Tetragonal Cd2Sn2STe3 from first principles

Cd2Sn2STe3 was derived from Pb2Sn2STe3 (P4/mmm; itself made from Pb4SSe3 by substitution) by replacing Pb by Cd.

The geometry is from r2SCAN (VASP, 500 eV cutoff) under symmetry constraints. Values from PBEsol (GPAW), the machine-learned potential PET-OMAD-S and SCAN (GPAW) follow a separate relaxation.

Computing times, on virtual CPUs of a shared Intel Xeon server
Method | k-points | One run
r2SCAN (VASP) | 8×8×3 | not given
PBEsol (GPAW) | 8×8×3 | 2 min on 2 CPUs
SCAN (GPAW) | 8×8×3 | 3.6 min on 8 CPUs
HSE06 (VASP) | 5×5×2 | not given
PET-OMAD-S | n/a | under 1 s on 1 CPU
One run is the wall time to compute the 8-atom cell from scratch, at fixed geometry with those k-points, plus any analysis of its bands, orbitals and charges, which differs between methods.

A machine-learned potential finds that this structure, once disturbed, distorts and gains at least 30 meV per atom. The formation energy's elemental references include the S8 molecule. Optical values are for the mean permittivity over polarisations, from direct transitions, broadened by 0.1 eV or more, and lack excitons, local fields and phonons. They have a k-mesh of their own (14×14×6), which can leave them a few per cent off. Free electrons have Gaussian fillings of 0.2 eV here, and an assumed damping of 0.1 eV. In tests on known metals, the reflectance of orange or red light was typically 5 points off, but up to 30 in coloured ones such as copper and gold. In tests on known crystals, the index and extinction at 193 nm were typically 0.1 off, and at times 0.6. The density of states is a broadened average over interpolated bands, and can be 20% or more from the value at the Fermi level itself.

Property | r2SCAN | PBEsol | PET-OMAD-S | SCAN
Formation energy (eV/atom) | −0.346 | −0.293 | −0.303 | −0.293
Volume per atom (Å³) | 28.27 | 27.03 | 27.04 | 27.81
Reflectance at 589 nm (%) | 50.5 | 55.0 | n/a | n/a
Refractive index at 589 nm | 3.67 | 3.82 | n/a | n/a
Extinction coefficient at 193 nm | 1.61 | 1.94 | n/a | n/a
Bulk modulus (GPa) | n/a | 55 | 50 | n/a
Density of states at E_F (states/eV per atom) | 0.17 | 0.23 | n/a | 0.19
Shear modulus (GPa) | n/a | 23 | 22 | n/a
Debye temperature from elasticity (K) | n/a | 205 | 200 | n/a

It has no band gap in r2SCAN, and the states at the Fermi level are mainly Te p and Sn s.

At 0 K, PET-OMAD-S finds it unstable, with imaginary vibration at the zone centre (down to 93i cm⁻¹).

The crystal is tetragonal (P4/mmm). Its primitive cell in fractional coordinates:
a, b, c = 4.281, 4.281, 12.338 Å; α, β, γ = 90°, 90°, 90°
S 0 0 0.5
Sn 0.5 0.5 0
Sn 0.5 0.5 0.5
Te 0.5 0.5 0.2513
Te 0 0 0
Te 0.5 0.5 0.7487
Cd 0 0 0.2715
Cd 0 0 0.7285